Relaxed structures: TiSn3S4Se4

One point defect at a time was put into TiSn3S4Se4: Se vacancy (site 3 of 4); Ti interstitial. The perfect cell has 36 atoms. Its lattice was held, and the atoms relaxed.

TiSn3S4Se4 (P3m1), relaxed in PBE+D3(BJ) (VASP):
{"group": "P3m1", "cell": {"a": 3.684, "c": 23.472}, "sites": [["S", "1b", "1/3", "2/3", 0.687], ["S", "1b", "1/3", "2/3", 0.9412], ["S", "1c", "2/3", "1/3", 0.3125], ["S", "1c", "2/3", "1/3", 0.5682], ["Se", "1b", "1/3", "2/3", 0.1795], ["Se", "1b", "1/3", "2/3", 0.4354], ["Se", "1c", "2/3", "1/3", 0.0586], ["Se", "1c", "2/3", "1/3", 0.8198], ["Sn", "1a", 0, 0, 0.2493], ["Sn", "1a", 0, 0, 0.5052], ["Sn", "1a", 0, 0, 0.7499], ["Ti", "1a", 0, 0, 0.9934]]}

A neutral Se vacancy (site 3 of 4) in TiSn3S4Se4 (P3m1), 36-atom cell, relaxed in PBE+D3(BJ) (VASP):
35
Lattice="0 6.3809 0 -5.526 -3.1905 0 0 0 23.4722" pbc="T T T"
Se -5.502 -1.065 1.381
Se -3.655 2.125 1.381
Se -1.815 5.313 1.381
Se -1.656 0.946 4.241
Se -5.325 0.969 4.241
Se -3.514 4.162 4.226
Sn -1.65 3.085 5.846
Sn -3.493 -0.112 5.891
Sn -5.329 3.089 5.889
S -5.331 -1.172 7.376
S -3.466 2.042 7.355
S -1.654 5.178 7.355
Se -1.813 0.736 10.162
Se -5.226 1.204 10.162
Sn -2.086 3.333 11.268
Sn -0.194 -0.073 12.071
Sn -3.717 0.207 12.071
S -0.225 2.259 13.064
S -2.024 -1.069 13.406
S -3.769 2.29 13.406
S -3.848 -2.032 16.12
S -1.993 1.158 16.115
S -0.157 4.337 16.115
Sn -3.835 0.088 17.595
Sn -0.152 0.088 17.595
Sn -1.99 3.276 17.595
Se -1.987 -0.98 19.233
Se -3.829 2.211 19.233
Se -0.143 2.21 19.239
S -1.819 1.048 22.097
S -5.501 1.051 22.097
S -3.662 4.241 22.098
Ti -3.651 -0.055 23.327
Ti -5.492 3.135 23.326
Ti -1.808 3.135 23.313
